Relaxed structures: BaCu2GeS4

One point defect at a time was put into BaCu2GeS4: S vacancy (site 2 of 2); Cu vacancy; H interstitial. The perfect cell has 24 atoms. Its lattice was held, and the atoms relaxed.

BaCu2GeS4 (P3121), relaxed in r2SCAN:
{"group": "P3_121", "cell": {"a": 6.226, "c": 15.462}, "sites": [["Ba", "3a", 0, 0.4325, "2/3"], ["Cu", "6c", 0.0686, 0.4218, 0.4222], ["Ge", "3b", 0, 0.2887, "1/6"], ["S", "6c", 0.0457, 0.5302, 0.0528], ["S", "6c", 0.0945, 0.7633, 0.4979]]}

BaCu2GeS4 (P3121), relaxed in PBEsol:
{"group": "P3_121", "cell": {"a": 6.164, "c": 15.28}, "sites": [["Ba", "3a", 0, 0.4359, "2/3"], ["Cu", "6c", 0.0676, 0.4249, 0.4219], ["Ge", "3b", 0, 0.29, "1/6"], ["S", "6c", 0.046, 0.5358, 0.0514], ["S", "6c", 0.0988, 0.7646, 0.4982]]}

BaCu2GeS4 (P3121), relaxed in r2SCAN+D3(BJ)-ATM:
{"group": "P3_121", "cell": {"a": 6.197, "c": 15.395}, "sites": [["Ba", "3a", 0, 0.4332, "2/3"], ["Cu", "6c", 0.0689, 0.4205, 0.4221], ["Ge", "3b", 0, 0.2885, "1/6"], ["S", "6c", 0.0445, 0.5301, 0.0526], ["S", "6c", 0.0954, 0.7638, 0.4978]]}

A neutral S vacancy (site 2 of 2) in BaCu2GeS4 (P3121), 24-atom cell, relaxed in r2SCAN:
23
Lattice="6.2264 0 0 -3.1132 5.3923 0 0 0 15.4618" pbc="T T T"
S 0.126 5.203 0.883
Cu 1.675 3.522 1.374
S 0.45 1.814 2.533
Ge 1.804 0.032 2.601
S 3.606 3.608 2.609
Cu 4.703 1.899 3.793
S 3.139 0.255 4.376
Ba 1.744 3.065 5.195
S -1.41 2.829 5.986
Cu -0.777 4.987 6.547
S 1.223 1.215 7.782
Ge 5.23 1.507 7.753
S 1.219 4.846 7.771
Cu 2.038 3.042 9.021
S 4.281 2.566 9.496
Ba -0.602 5.319 10.413
S 1.153 2.757 11.164
Cu -0.912 1.903 11.453
Ge 2.587 3.844 12.681
S 4.429 0.461 12.897
Cu 2.744 0.713 14.343
S 1.856 2.728 14.609
Ba -1.182 2.468 15.391

A neutral S vacancy (site 2 of 2) in BaCu2GeS4 (P3121), 24-atom cell, relaxed in PBEsol:
23
Lattice="6.1644 0 0 -3.0822 5.3385 0 0 0 15.28" pbc="T T T"
S 0.161 5.137 0.857
Cu 1.645 3.449 1.357
S 0.429 1.806 2.509
Ge 1.796 0.025 2.569
S 3.555 3.548 2.572
Cu 4.654 1.899 3.756
S 3.142 0.256 4.345
Ba 1.717 3.021 5.135
S -1.409 2.839 5.895
Cu -0.747 4.955 6.459
S 1.234 1.207 7.687
Ge 5.175 1.513 7.666
S 1.197 4.79 7.693
Cu 2.005 3.011 8.913
S 4.216 2.597 9.402
Ba -0.563 5.286 10.29
S 1.12 2.715 11.023
Cu -0.957 1.933 11.331
Ge 2.594 3.764 12.522
S 4.412 0.447 12.75
Cu 2.724 0.676 14.157
S 1.819 2.662 14.442
Ba -1.185 2.444 15.217

A neutral S vacancy (site 2 of 2) in BaCu2GeS4 (P3121), 24-atom cell, relaxed in r2SCAN+D3(BJ)-ATM:
23
Lattice="6.1972 0 0 -3.0986 5.3669 0 0 0 15.395" pbc="T T T"
S 0.129 5.186 0.877
Cu 1.664 3.507 1.364
S 0.44 1.804 2.516
Ge 1.792 0.029 2.588
S 3.581 3.586 2.598
Cu 4.684 1.88 3.776
S 3.125 0.247 4.359
Ba 1.732 3.046 5.171
S -1.411 2.815 5.958
Cu -0.783 4.964 6.517
Ge 5.207 1.5 7.721
S 1.212 4.821 7.74
S 1.222 1.207 7.753
Cu 2.037 3.037 8.98
S 4.267 2.564 9.459
Ba -0.598 5.298 10.378
S 1.16 2.75 11.119
Cu -0.902 1.904 11.411
Ge 2.595 3.828 12.631
S 4.42 0.459 12.849
Cu 2.714 0.694 14.268
S 1.839 2.71 14.54
Ba -1.188 2.464 15.317

A neutral Cu vacancy in BaCu2GeS4 (P3121), 24-atom cell, spin-polarized, relaxed in r2SCAN:
23
Lattice="6.2264 0 0 -3.1132 5.3923 0 0 0 15.4618" pbc="T T T"
S 0.045 5.146 0.857
Cu 1.582 3.475 1.351
S 0.437 1.774 2.54
S 3.546 3.593 2.607
Ge -1.321 5.379 2.597
Cu 4.696 1.888 3.765
S 3.152 0.245 4.358
Ba 1.775 3.052 5.158
S -1.342 2.85 5.93
Cu -0.709 5.013 6.55
Ge -0.899 1.563 7.72
S 1.357 4.873 7.675
S 1.337 1.275 7.771
Cu 2.318 3.159 8.959
S 4.464 2.573 9.46
Ba -0.418 5.351 10.389
S 1.439 2.855 11.09
Ge 2.206 3.88 12.897
S -1.821 4.173 12.932
S 4.344 0.462 13.02
Cu 2.325 0.372 14.146
S 1.748 2.531 14.666
Ba -1.34 2.327 15.411

A neutral Cu vacancy in BaCu2GeS4 (P3121), 24-atom cell, spin-polarized, relaxed in PBEsol:
23
Lattice="6.1644 0 0 -3.0822 5.3385 0 0 0 15.28" pbc="T T T"
S 0.076 5.091 0.817
Cu 1.557 3.418 1.327
S 0.419 1.785 2.52
S 3.491 3.549 2.571
Ge -1.297 5.332 2.566
Cu 4.643 1.908 3.728
S 3.161 0.257 4.327
Ba 1.751 3.018 5.108
S -1.338 2.872 5.848
Cu -0.669 4.989 6.473
Ge -0.899 1.572 7.643
S 1.343 4.814 7.599
S 1.349 1.274 7.681
Cu 2.268 3.09 8.843
S 4.402 2.58 9.393
Ba -0.397 5.311 10.262
S 1.353 2.792 10.935
Ge 2.179 3.811 12.728
S -1.776 4.097 12.759
S 4.316 0.471 12.864
Cu 2.333 0.328 13.982
S 1.713 2.458 14.506
Ba 4.821 2.316 15.232

A neutral Cu vacancy in BaCu2GeS4 (P3121), 24-atom cell, spin-polarized, relaxed in r2SCAN+D3(BJ)-ATM:
23
Lattice="6.1972 0 0 -3.0986 5.3669 0 0 0 15.395" pbc="T T T"
S 0.048 5.129 0.847
Cu 1.578 3.467 1.345
S 0.431 1.768 2.528
S 3.526 3.574 2.598
Ge -1.315 5.354 2.585
Cu 4.677 1.872 3.752
S 3.141 0.236 4.342
Ba 1.763 3.032 5.137
S -1.346 2.836 5.908
Cu -0.713 4.987 6.521
S 1.351 4.844 7.643
S 1.334 1.267 7.739
Ge -0.896 1.556 7.694
Cu 2.309 3.149 8.927
S 4.447 2.562 9.437
Ba -0.416 5.328 10.341
S 1.417 2.831 11.044
Ge 2.196 3.864 12.837
S -1.803 4.143 12.867
S 4.339 0.477 12.951
Cu 2.317 0.372 14.073
S 1.735 2.521 14.602
Ba -1.335 2.32 15.347

A neutral H interstitial in BaCu2GeS4 (P3121), 24-atom cell, spin-polarized, relaxed in r2SCAN:
25
Lattice="6.2264 0 0 -3.1132 5.3923 0 0 0 15.4618" pbc="T T T"
Ba 4.877 2.323 0.021
S 0.055 5.139 0.844
Cu 1.587 3.483 1.411
S 0.446 1.775 2.568
S 3.559 3.604 2.631
Ge -1.309 5.386 2.599
Cu 4.7 1.896 3.787
S 3.169 0.24 4.354
Ba 1.764 3.056 5.177
S -1.376 2.866 5.951
Cu -0.778 5.025 6.525
S 1.314 1.279 7.725
Ge -0.89 1.552 7.687
S 1.328 4.894 7.696
S 4.462 2.585 9.478
Cu 2.473 3.938 9.491
Ba -0.518 5.386 10.33
H 2.774 5.386 10.33
Cu -0.64 1.441 11.169
S 1.349 2.794 11.182
S -1.8 4.1 12.936
S 4.441 0.485 12.964
Ge 2.223 3.827 12.973
Cu 2.335 0.354 14.135
S 1.737 2.513 14.709

A neutral H interstitial in BaCu2GeS4 (P3121), 24-atom cell, spin-polarized, relaxed in PBEsol:
25
Lattice="6.1644 0 0 -3.0822 5.3385 0 0 0 15.28" pbc="T T T"
Ba 4.816 2.313 0.023
S 0.082 5.08 0.805
Cu 1.561 3.427 1.388
S 0.421 1.774 2.543
S 3.503 3.552 2.594
Ge -1.284 5.332 2.569
Cu 4.643 1.899 3.749
S 3.164 0.245 4.332
Ba 1.734 3.012 5.114
S -1.376 2.873 5.867
Cu -0.737 4.985 6.472
S 1.329 1.291 7.633
Ge -0.888 1.54 7.605
S 1.317 4.812 7.607
S 4.38 2.567 9.398
Cu 2.439 3.881 9.386
Ba -0.521 5.332 10.209
H 2.779 5.332 10.209
Cu -0.643 1.444 11.031
S 1.297 2.759 11.019
S 4.399 0.513 12.81
Ge 2.195 3.786 12.812
S -1.753 4.035 12.784
Cu 2.346 0.34 13.945
S 1.706 2.452 14.55

A neutral H interstitial in BaCu2GeS4 (P3121), 24-atom cell, spin-polarized, relaxed in r2SCAN+D3(BJ)-ATM:
25
Lattice="6.1972 0 0 -3.0986 5.3669 0 0 0 15.395" pbc="T T T"
Ba 4.85 2.315 0.023
S 0.058 5.119 0.837
Cu 1.582 3.472 1.402
S 0.438 1.769 2.555
S 3.537 3.585 2.621
Ge -1.304 5.36 2.588
Cu 4.681 1.881 3.773
S 3.157 0.234 4.339
Ba 1.751 3.038 5.153
S -1.378 2.858 5.925
Cu -0.779 5.007 6.501
S 1.315 1.284 7.7
Ge -0.886 1.548 7.655
S 1.325 4.867 7.659
S 4.44 2.579 9.441
Cu 2.465 3.915 9.443
Ba -0.508 5.36 10.285
H 2.759 5.36 10.285
Cu -0.633 1.439 11.128
S 1.342 2.775 11.13
S 4.423 0.487 12.912
Ge 2.213 3.806 12.916
S -1.784 4.07 12.871
Cu 2.319 0.347 14.07
S 1.721 2.496 14.646
